Relaxed structures: Cd2HgZnTe4

In Cd2HgZnTe4, one Te atom in 16 (next to 3 Hg and 1 Zn) was replaced by As, Sb or Bi. All runs used one cell of 32 atoms, in which the atoms and the lattice relaxed.

Cd2HgZnTe4 (P3m1), relaxed in r2SCAN (VASP):
{"group": "P3m1", "cell": {"a": 4.552, "c": 15.004}, "sites": [["Cd", "1b", "1/3", "2/3", 0.501], ["Cd", "1c", "2/3", "1/3", 0.7582], ["Hg", "1c", "2/3", "1/3", 0.245], ["Te", "1b", "1/3", "2/3", 0.1761], ["Te", "1b", "1/3", "2/3", 0.6899], ["Te", "1c", "2/3", "1/3", 0.4336], ["Te", "1c", "2/3", "1/3", 0.9474], ["Zn", "1b", "1/3", "2/3", 0.9988]]}

Cd2HgZnTe4 (P3m1), relaxed in PBEsol (VASP):
{"group": "P3m1", "cell": {"a": 4.511, "c": 14.859}, "sites": [["Cd", "1a", 0, 0, 0.7581], ["Cd", "1c", "2/3", "1/3", 0.5011], ["Hg", "1a", 0, 0, 0.245], ["Te", "1a", 0, 0, 0.4337], ["Te", "1a", 0, 0, 0.9474], ["Te", "1c", "2/3", "1/3", 0.1763], ["Te", "1c", "2/3", "1/3", 0.6899], ["Zn", "1c", "2/3", "1/3", 0.9985]]}

As substituting for Te (next to 3 Hg and 1 Zn) in Cd2HgZnTe4 (P3m1), 1 in 16, relaxed in r2SCAN (VASP):
{"group": "P3m1", "cell": {"a": 9.034, "c": 14.984}, "sites": [["As", "1a", 0, 0, 0.1686], ["Cd", "1a", 0, 0, 0.5032], ["Cd", "1c", "2/3", "1/3", 0.7609], ["Cd", "3d", 0.1674, 0.3347, 0.7599], ["Cd", "3d", 0.5013, 0.0026, 0.4998], ["Hg", "1c", "2/3", "1/3", 0.235], ["Hg", "3d", 0.1485, 0.2969, 0.2419], ["Te", "1a", 0, 0, 0.6913], ["Te", "1c", "2/3", "1/3", 0.4279], ["Te", "1c", "2/3", "1/3", 0.9499], ["Te", "3d", 0.009, 0.5045, 0.1795], ["Te", "3d", 0.1663, 0.3326, 0.4312], ["Te", "3d", 0.1666, 0.3332, 0.9488], ["Te", "3d", 0.5004, 0.0007, 0.6889], ["Zn", "1a", 0, 0, 0.0053], ["Zn", "3d", 0.0016, 0.5008, 0.0026]]}

As substituting for Te (next to 3 Hg and 1 Zn) in Cd2HgZnTe4 (P3m1), 1 in 16, relaxed in PBEsol (VASP):
{"group": "P3m1", "cell": {"a": 8.951, "c": 14.842}, "sites": [["As", "1a", 0, 0, 0.1692], ["Cd", "1a", 0, 0, 0.5032], ["Cd", "1c", "2/3", "1/3", 0.7603], ["Cd", "3d", 0.1673, 0.3345, 0.7601], ["Cd", "3d", 0.5009, 0.0018, 0.5], ["Hg", "1c", "2/3", "1/3", 0.2366], ["Hg", "3d", 0.1499, 0.2999, 0.2417], ["Te", "1a", 0, 0, 0.6913], ["Te", "1c", "2/3", "1/3", 0.4284], ["Te", "1c", "2/3", "1/3", 0.9494], ["Te", "3d", 0.0087, 0.5044, 0.1795], ["Te", "3d", 0.1662, 0.3325, 0.431], ["Te", "3d", 0.1665, 0.3331, 0.9489], ["Te", "3d", 0.5002, 0.0004, 0.6889], ["Zn", "1a", 0, 0, 0.0051], ["Zn", "3d", 0.0007, 0.5004, 0.002]]}

Sb substituting for Te (next to 3 Hg and 1 Zn) in Cd2HgZnTe4 (P3m1), 1 in 16, relaxed in r2SCAN (VASP):
{"group": "P3m1", "cell": {"a": 9.064, "c": 15.075}, "sites": [["Cd", "1a", 0, 0, 0.5027], ["Cd", "1c", "2/3", "1/3", 0.7625], ["Cd", "3d", 0.1677, 0.3353, 0.7575], ["Cd", "3d", 0.5034, 0.0068, 0.5015], ["Hg", "1c", "2/3", "1/3", 0.2326], ["Hg", "3d", 0.1556, 0.3111, 0.2484], ["Sb", "1a", 0, 0, 0.1686], ["Te", "1a", 0, 0, 0.6906], ["Te", "1c", "2/3", "1/3", 0.426], ["Te", "1c", "2/3", "1/3", 0.9505], ["Te", "3d", 0.0088, 0.5044, 0.1781], ["Te", "3d", 0.1676, 0.3352, 0.4354], ["Te", "3d", 0.1677, 0.3353, 0.9457], ["Te", "3d", 0.5014, 0.0027, 0.6893], ["Zn", "1a", 0, 0, 0.9952], ["Zn", "3d", 0.0023, 0.5012, 0.0013]]}

Sb substituting for Te (next to 3 Hg and 1 Zn) in Cd2HgZnTe4 (P3m1), 1 in 16, relaxed in PBEsol (VASP):
{"group": "P3m1", "cell": {"a": 8.982, "c": 14.927}, "sites": [["Cd", "1a", 0, 0, 0.5028], ["Cd", "1c", "2/3", "1/3", 0.7623], ["Cd", "3d", 0.1677, 0.3353, 0.7576], ["Cd", "3d", 0.5029, 0.0058, 0.5016], ["Hg", "1c", "2/3", "1/3", 0.2348], ["Hg", "3d", 0.1569, 0.3137, 0.2479], ["Sb", "1a", 0, 0, 0.1689], ["Te", "1a", 0, 0, 0.6906], ["Te", "1c", "2/3", "1/3", 0.4267], ["Te", "1c", "2/3", "1/3", 0.9504], ["Te", "3d", 0.0083, 0.5041, 0.1782], ["Te", "3d", 0.1675, 0.335, 0.4351], ["Te", "3d", 0.1677, 0.3353, 0.9457], ["Te", "3d", 0.5013, 0.0027, 0.6893], ["Zn", "1a", 0, 0, 0.9949], ["Zn", "3d", 0.0017, 0.5009, 0.0009]]}

Bi substituting for Te (next to 3 Hg and 1 Zn) in Cd2HgZnTe4 (P3m1), 1 in 16, spin-polarized, relaxed in r2SCAN (VASP):
{"group": "P3m1", "cell": {"a": 9.077, "c": 15.126}, "sites": [["Bi", "1a", 0, 0, 0.1651], ["Cd", "1a", 0, 0, 0.5032], ["Cd", "1c", "2/3", "1/3", 0.7631], ["Cd", "3d", 0.168, 0.3361, 0.7564], ["Cd", "3d", 0.5044, 0.0088, 0.5021], ["Hg", "1c", "2/3", "1/3", 0.2314], ["Hg", "3d", 0.1581, 0.3163, 0.2518], ["Te", "1a", 0, 0, 0.691], ["Te", "1c", "2/3", "1/3", 0.4253], ["Te", "1c", "2/3", "1/3", 0.9506], ["Te", "3d", 0.0086, 0.5043, 0.1779], ["Te", "3d", 0.1679, 0.3358, 0.4377], ["Te", "3d", 0.1685, 0.3371, 0.9444], ["Te", "3d", 0.5018, 0.0037, 0.6894], ["Zn", "1a", 0, 0, 0.9862], ["Zn", "3d", 0.0014, 0.5007, 0.0016]]}

Bi substituting for Te (next to 3 Hg and 1 Zn) in Cd2HgZnTe4 (P3m1), 1 in 16, spin-polarized, relaxed in PBEsol (VASP):
{"group": "P3m1", "cell": {"a": 8.996, "c": 14.975}, "sites": [["Bi", "1a", 0, 0, 0.1657], ["Cd", "1a", 0, 0, 0.5033], ["Cd", "1c", "2/3", "1/3", 0.763], ["Cd", "3d", 0.168, 0.3361, 0.7564], ["Cd", "3d", 0.5038, 0.0076, 0.5022], ["Hg", "1c", "2/3", "1/3", 0.2339], ["Hg", "3d", 0.1596, 0.3193, 0.2511], ["Te", "1a", 0, 0, 0.6911], ["Te", "1c", "2/3", "1/3", 0.426], ["Te", "1c", "2/3", "1/3", 0.9505], ["Te", "3d", 0.008, 0.504, 0.178], ["Te", "3d", 0.1678, 0.3356, 0.4374], ["Te", "3d", 0.1686, 0.3371, 0.9444], ["Te", "3d", 0.5018, 0.0037, 0.6894], ["Zn", "1a", 0, 0, 0.9866], ["Zn", "3d", 0.0012, 0.5006, 0.001]]}
